Relaxed structures: LuC2

Films of LuC2 with (100) faces were cut to different thicknesses. Each has the bulk's composition, and bare surfaces. The in-plane lattice was held at the bulk's, and all atoms relaxed.

The (100) surface of LuC2 (I4/mmm), 3.5 Å film, relaxed in PBEsol:
6
Lattice="5.9935 0 0 0 3.5103 0 0 0 14.7551" pbc="T T F"
C 0.653 1.755 6.355
C 5.34 1.755 6.355
Lu 2.997 1.755 6.966
Lu 0 0 7.789
C 2.344 0 8.4
C 3.65 0 8.4

The (100) surface of LuC2 (I4/mmm), 3.5 Å film, relaxed in r2SCAN:
6
Lattice="6.0204 0 0 0 3.5577 0 0 0 14.7551" pbc="T T F"
C 0.65 1.779 6.353
C 5.371 1.779 6.353
Lu 3.01 1.779 6.968
Lu 0 0 7.787
C 2.36 0 8.402
C 3.66 0 8.402

The (100) surface of LuC2 (I4/mmm), 5.3 Å film, relaxed in PBEsol:
9
Lattice="5.9935 0 0 0 3.5103 0 0 0 16.5102" pbc="T T F"
C 0.639 1.755 6.394
C 5.355 1.755 6.394
Lu 2.997 1.755 6.743
Lu 0 0 8.255
C 2.313 0 8.255
C 3.681 0 8.255
Lu 2.997 1.755 9.767
C 0.639 1.755 10.116
C 5.355 1.755 10.116

The (100) surface of LuC2 (I4/mmm), 5.3 Å film, relaxed in r2SCAN:
9
Lattice="6.0204 0 0 0 3.5577 0 0 0 16.5102" pbc="T T F"
C 0.634 1.779 6.362
C 5.386 1.779 6.362
Lu 3.01 1.779 6.749
Lu 0 0 8.255
C 2.323 0 8.255
C 3.697 0 8.255
Lu 3.01 1.779 9.761
C 0.634 1.779 10.148
C 5.386 1.779 10.148

The (100) surface of LuC2 (I4/mmm), 7.0 Å film, relaxed in PBEsol:
12
Lattice="5.9935 0 0 0 3.5103 0 0 0 18.2653" pbc="T T F"
C 0.645 1.755 6.389
C 5.349 1.755 6.389
Lu 2.997 1.755 6.86
Lu 0 0 8.04
C 2.332 0 8.342
C 3.662 0 8.342
C 0.665 1.755 9.923
C 5.328 1.755 9.923
Lu 2.997 1.755 10.225
Lu 0 0 11.406
C 2.352 0 11.876
C 3.642 0 11.876

The (100) surface of LuC2 (I4/mmm), 7.0 Å film, relaxed in r2SCAN:
12
Lattice="6.0204 0 0 0 3.5577 0 0 0 18.2653" pbc="T T F"
C 0.641 1.779 6.364
C 5.38 1.779 6.364
Lu 3.01 1.779 6.828
Lu 0 0 8.038
C 2.349 0 8.307
C 3.672 0 8.307
C 0.661 1.779 9.958
C 5.359 1.779 9.958
Lu 3.01 1.779 10.227
Lu 0 0 11.438
C 2.37 0 11.902
C 3.651 0 11.902

The (100) surface of LuC2 (I4/mmm), 8.8 Å film, relaxed in PBEsol:
15
Lattice="5.9935 0 0 0 3.5103 0 0 0 20.0204" pbc="T T F"
C 0.642 1.755 6.386
C 5.352 1.755 6.386
Lu 2.997 1.755 6.794
Lu 0 0 8.115
C 2.328 0 8.287
C 3.665 0 8.287
C 0.643 1.755 10.01
Lu 2.997 1.755 10.01
C 5.35 1.755 10.01
C 2.328 0 11.734
C 3.665 0 11.734
Lu 0 0 11.905
Lu 2.997 1.755 13.226
C 0.642 1.755 13.634
C 5.352 1.755 13.634

The (100) surface of LuC2 (I4/mmm), 8.8 Å film, relaxed in r2SCAN:
15
Lattice="6.0204 0 0 0 3.5577 0 0 0 20.0204" pbc="T T F"
C 0.638 1.779 6.342
C 5.382 1.779 6.342
Lu 3.01 1.779 6.767
Lu 0 0 8.083
C 2.343 0 8.258
C 3.678 0 8.258
C 0.638 1.779 10.01
Lu 3.01 1.779 10.01
C 5.382 1.779 10.01
C 2.343 0 11.762
C 3.678 0 11.762
Lu 0 0 11.937
Lu 3.01 1.779 13.253
C 0.638 1.779 13.678
C 5.382 1.779 13.678
